Relaxed structures: GaAlAs2

Biaxial strain was applied to GaAlAs2 in the (0001) plane. Positive strain is tensile. The atoms and the rest of the lattice relaxed, so that the only stress is the imposed one.

GaAlAs2 (P3m1), -1.5% biaxial strain in the (0001) plane, relaxed in PBEsol (GPAW):
{"group": "P3m1", "cell": {"a": 3.951, "c": 19.943}, "sites": [["Al", "1a", 0, 0, 0.1669], ["Al", "1c", "2/3", "1/3", 0.0003], ["Al", "1c", "2/3", "1/3", 0.6669], ["As", "1a", 0, 0, 0.2905], ["As", "1a", 0, 0, 0.6244], ["As", "1a", 0, 0, 0.9578], ["As", "1c", "2/3", "1/3", 0.124], ["As", "1c", "2/3", "1/3", 0.4576], ["As", "1c", "2/3", "1/3", 0.7906], ["Ga", "1a", 0, 0, 0.5007], ["Ga", "1a", 0, 0, 0.8342], ["Ga", "1c", "2/3", "1/3", 0.334]]}

GaAlAs2 (P3m1), -0.75% biaxial strain in the (0001) plane, relaxed in PBEsol (GPAW):
{"group": "P3m1", "cell": {"a": 3.981, "c": 19.871}, "sites": [["Al", "1a", 0, 0, 0.1665], ["Al", "1c", "2/3", "1/3", 0.0001], ["Al", "1c", "2/3", "1/3", 0.6666], ["As", "1a", 0, 0, 0.2908], ["As", "1a", 0, 0, 0.6247], ["As", "1a", 0, 0, 0.9581], ["As", "1c", "2/3", "1/3", 0.1243], ["As", "1c", "2/3", "1/3", 0.4579], ["As", "1c", "2/3", "1/3", 0.7909], ["Ga", "1a", 0, 0, 0.5005], ["Ga", "1a", 0, 0, 0.8339], ["Ga", "1c", "2/3", "1/3", 0.3337]]}

GaAlAs2 (P3m1), +0.75% biaxial strain in the (0001) plane, relaxed in PBEsol (GPAW):
{"group": "P3m1", "cell": {"a": 4.041, "c": 19.735}, "sites": [["Al", "1a", 0, 0, 0.1659], ["Al", "1c", "2/3", "1/3", 0.6661], ["Al", "1c", "2/3", "1/3", 0.9996], ["As", "1a", 0, 0, 0.2912], ["As", "1a", 0, 0, 0.6254], ["As", "1a", 0, 0, 0.9588], ["As", "1c", "2/3", "1/3", 0.1248], ["As", "1c", "2/3", "1/3", 0.4584], ["As", "1c", "2/3", "1/3", 0.7914], ["Ga", "1a", 0, 0, 0.5], ["Ga", "1a", 0, 0, 0.8334], ["Ga", "1c", "2/3", "1/3", 0.3331]]}

GaAlAs2 (P3m1), +1.5% biaxial strain in the (0001) plane, relaxed in PBEsol (GPAW) (doubtful):
{"group": "P3m1", "cell": {"a": 4.071, "c": 19.67}, "sites": [["Al", "1a", 0, 0, 0.1656], ["Al", "1c", "2/3", "1/3", 0.6658], ["Al", "1c", "2/3", "1/3", 0.9993], ["As", "1a", 0, 0, 0.2913], ["As", "1a", 0, 0, 0.6257], ["As", "1a", 0, 0, 0.9591], ["As", "1c", "2/3", "1/3", 0.1251], ["As", "1c", "2/3", "1/3", 0.4586], ["As", "1c", "2/3", "1/3", 0.7916], ["Ga", "1a", 0, 0, 0.4998], ["Ga", "1a", 0, 0, 0.8332], ["Ga", "1c", "2/3", "1/3", 0.3328]]}

GaAlAs2 (P3m1), +1.5% biaxial strain in the (0001) plane, other dimensions held, relaxed in PBEsol (GPAW) (doubtful):
{"group": "P3m1", "cell": {"a": 4.071, "c": 19.801}, "sites": [["Al", "1a", 0, 0, 0.1658], ["Al", "1c", "2/3", "1/3", 0.666], ["Al", "1c", "2/3", "1/3", 0.9995], ["As", "1a", 0, 0, 0.2912], ["As", "1a", 0, 0, 0.6255], ["As", "1a", 0, 0, 0.9589], ["As", "1c", "2/3", "1/3", 0.1249], ["As", "1c", "2/3", "1/3", 0.4585], ["As", "1c", "2/3", "1/3", 0.7915], ["Ga", "1a", 0, 0, 0.4999], ["Ga", "1a", 0, 0, 0.8334], ["Ga", "1c", "2/3", "1/3", 0.3329]]}
